Relaxed structures: Hg6Se5Te

One point defect at a time was put into Hg6Se5Te: Hg vacancy (site 3 of 6); Hg vacancy (site 5 of 6). The perfect cell has 36 atoms. Its lattice was held, and the atoms relaxed.

A neutral Hg vacancy (site 3 of 6) in Hg6Se5Te (P3m1), 36-atom cell, spin-polarized, relaxed in r2SCAN:
{"group": "P31m", "cell": {"a": 7.649, "c": 21.709}, "sites": [["Hg", "1a", 0, 0, 0.17], ["Hg", "1a", 0, 0, 0.8373], ["Hg", "2b", "1/3", "2/3", 0.1723], ["Hg", "2b", "1/3", "2/3", 0.5005], ["Hg", "2b", "1/3", "2/3", 0.8403], ["Hg", "3c", 0, 0.3179, 0.3378], ["Hg", "3c", 0, 0.3344, 0.0061], ["Hg", "3c", 0, 0.337, 0.6467], ["Se", "1a", 0, 0, 0.0447], ["Se", "1a", 0, 0, 0.3838], ["Se", "2b", "1/3", "2/3", 0.0461], ["Se", "2b", "1/3", "2/3", 0.3718], ["Se", "3c", 0, 0.3196, 0.5287], ["Se", "3c", 0, 0.332, 0.2106], ["Se", "3c", 0, 0.3324, 0.8804], ["Te", "1a", 0, 0, 0.7061], ["Te", "2b", "1/3", "2/3", 0.7075]]}

A neutral Hg vacancy (site 3 of 6) in Hg6Se5Te (P3m1), 36-atom cell, spin-polarized, relaxed in PBE:
{"group": "P31m", "cell": {"a": 7.744, "c": 21.982}, "sites": [["Hg", "1a", 0, 0, 0.1702], ["Hg", "1a", 0, 0, 0.837], ["Hg", "2b", "1/3", "2/3", 0.1715], ["Hg", "2b", "1/3", "2/3", 0.5001], ["Hg", "2b", "1/3", "2/3", 0.8403], ["Hg", "3c", 0, 0.3186, 0.3373], ["Hg", "3c", 0, 0.3338, 0.0057], ["Hg", "3c", 0, 0.3375, 0.6478], ["Se", "1a", 0, 0, 0.0449], ["Se", "1a", 0, 0, 0.3827], ["Se", "2b", "1/3", "2/3", 0.0456], ["Se", "2b", "1/3", "2/3", 0.3722], ["Se", "3c", 0, 0.323, 0.5299], ["Se", "3c", 0, 0.3323, 0.8802], ["Se", "3c", 0, 0.3325, 0.2104], ["Te", "1a", 0, 0, 0.706], ["Te", "2b", "1/3", "2/3", 0.7079]]}

A neutral Hg vacancy (site 5 of 6) in Hg6Se5Te (P3m1), 36-atom cell, spin-polarized, relaxed in r2SCAN:
{"group": "P31m", "cell": {"a": 7.649, "c": 21.709}, "sites": [["Hg", "1a", 0, 0, 0.4898], ["Hg", "1a", 0, 0, 0.8434], ["Hg", "2b", "1/3", "2/3", 0.1768], ["Hg", "2b", "1/3", "2/3", 0.4905], ["Hg", "2b", "1/3", "2/3", 0.8464], ["Hg", "3c", 0, 0.3199, 0.0125], ["Hg", "3c", 0, 0.3344, 0.322], ["Hg", "3c", 0, 0.3352, 0.6559], ["Se", "1a", 0, 0, 0.0564], ["Se", "1a", 0, 0, 0.3685], ["Se", "2b", "1/3", "2/3", 0.0456], ["Se", "2b", "1/3", "2/3", 0.3685], ["Se", "3c", 0, 0.3195, 0.202], ["Se", "3c", 0, 0.3318, 0.8838], ["Se", "3c", 0, 0.3334, 0.5339], ["Te", "1a", 0, 0, 0.7097], ["Te", "2b", "1/3", "2/3", 0.7113]]}

A neutral Hg vacancy (site 5 of 6) in Hg6Se5Te (P3m1), 36-atom cell, spin-polarized, relaxed in PBE:
{"group": "P31m", "cell": {"a": 7.744, "c": 21.982}, "sites": [["Hg", "1a", 0, 0, 0.4899], ["Hg", "1a", 0, 0, 0.8435], ["Hg", "2b", "1/3", "2/3", 0.1752], ["Hg", "2b", "1/3", "2/3", 0.4914], ["Hg", "2b", "1/3", "2/3", 0.8455], ["Hg", "3c", 0, 0.3199, 0.0117], ["Hg", "3c", 0, 0.3343, 0.6561], ["Hg", "3c", 0, 0.3354, 0.3229], ["Se", "1a", 0, 0, 0.0556], ["Se", "1a", 0, 0, 0.3685], ["Se", "2b", "1/3", "2/3", 0.0456], ["Se", "2b", "1/3", "2/3", 0.3694], ["Se", "3c", 0, 0.3237, 0.203], ["Se", "3c", 0, 0.3323, 0.8833], ["Se", "3c", 0, 0.333, 0.5343], ["Te", "1a", 0, 0, 0.7098], ["Te", "2b", "1/3", "2/3", 0.7107]]}
